Crystal record: RuCo2Cu (Imm2)

RuCo2Cu was modelled from RuCo2Ni (Imm2; itself made from Co by substitution) by replacing Ni by Cu.

PBEsol: plane-wave DFT (VASP), gave the structure
PET-OMat-S: machine-learned potential, relaxed for itself

Computing times, on virtual CPUs of a shared server
Method | k-points | Work | Runs | Total CPU time
PBEsol (VASP) | 16×16×16 | 5 cells of 4 atoms, relaxed | 46 | 9.8 h
PET-OMat-S | n/a | 5 cells of 4 atoms, relaxed, some with phonons and elastic constants | 170 | 1.6 min
This crystal was computed as one of a series. A total includes any relaxation, mostly from another method's geometry, and further runs for band edges, spin states, other properties or references, whose cells and meshes can differ.

The Fermi velocity is from interpolated bands, which at times puts it 10 to 20% too low. The density of states is a broadened average over interpolated bands, and can be 20% or more from the value at the Fermi level itself. Bulk RuCo2Cu was computed with parallel spins. At its relaxed geometry under PBEsol, the lower of two antiparallel starts ends about 15 meV per magnetic atom higher, and no other order was tried.

The crystal is orthorhombic (Imm2). Its primitive cell in fractional coordinates:
a, b, c = 2.543, 4.416, 4.802 Å; α, β, γ = 62.62°, 105.36°, 90°
Co 0.2489 0.418 0.4978
Co 0.7511 0.9158 0.5022
Cu 0 0.3334 0
Ru 0.5 0.8328 0

Property | PBEsol | PET-OMat-S
Formation energy (eV/atom) | 0.236 | 0.234
Spin moment per atom (μB) | 0.75 | n/a
Volume per atom (Å³) | 11.43 | 11.95
Bulk modulus (GPa) | n/a | 168
Density of states at E_F (states/eV per atom) | 1.29 | n/a
Mean Fermi velocity (10⁵ m/s) | 2.1 | n/a

It has no band gap in PBEsol, and the states at the Fermi level are mainly Co d and Ru d.

At 0 K, PET-OMat-S finds no imaginary vibration in a supercell of 64 atoms. In PBEsol it is unstable against its elements.